Relaxed structures: RuAu4

Biaxial strain was applied to RuAu4 in the (0001) plane. Positive strain is tensile. Indices refer to the conventional cell of the ordered crystal (R-3m). On the cubic axes of the simpler crystal in which Ru and Au aren't told apart, (0001) is of the type {111}. The atoms and the rest of the lattice relaxed, so that the only stress is the imposed one.

RuAu4 (R-3m), -0.75% biaxial strain in the (0001) plane, spin-polarized, relaxed in PBE:
{"group": "R-3m", "cell": {"a": 2.851, "c": 36.284}, "sites": [["Au", "6c", 0, 0, 0.2015], ["Au", "6c", 0, 0, 0.3965], ["Ru", "3a", 0, 0, 0]]}

RuAu4 (R-3m), +0.75% biaxial strain in the (0001) plane, spin-polarized, relaxed in PBE:
{"group": "R-3m", "cell": {"a": 2.894, "c": 35.637}, "sites": [["Au", "6c", 0, 0, 0.2013], ["Au", "6c", 0, 0, 0.3968], ["Ru", "3a", 0, 0, 0]]}

RuAu4 (R-3m), +1.5% biaxial strain in the (0001) plane, spin-polarized, relaxed in PBE:
{"group": "R-3m", "cell": {"a": 2.916, "c": 35.317}, "sites": [["Au", "6c", 0, 0, 0.2012], ["Au", "6c", 0, 0, 0.397], ["Ru", "3a", 0, 0, 0]]}

RuAu4 (R-3m), +1.5% biaxial strain in the (0001) plane, other dimensions held, spin-polarized, relaxed in PBE:
{"group": "R-3m", "cell": {"a": 2.916, "c": 35.962}, "sites": [["Au", "6c", 0, 0, 0.2014], ["Au", "6c", 0, 0, 0.3966], ["Ru", "3a", 0, 0, 0]]}
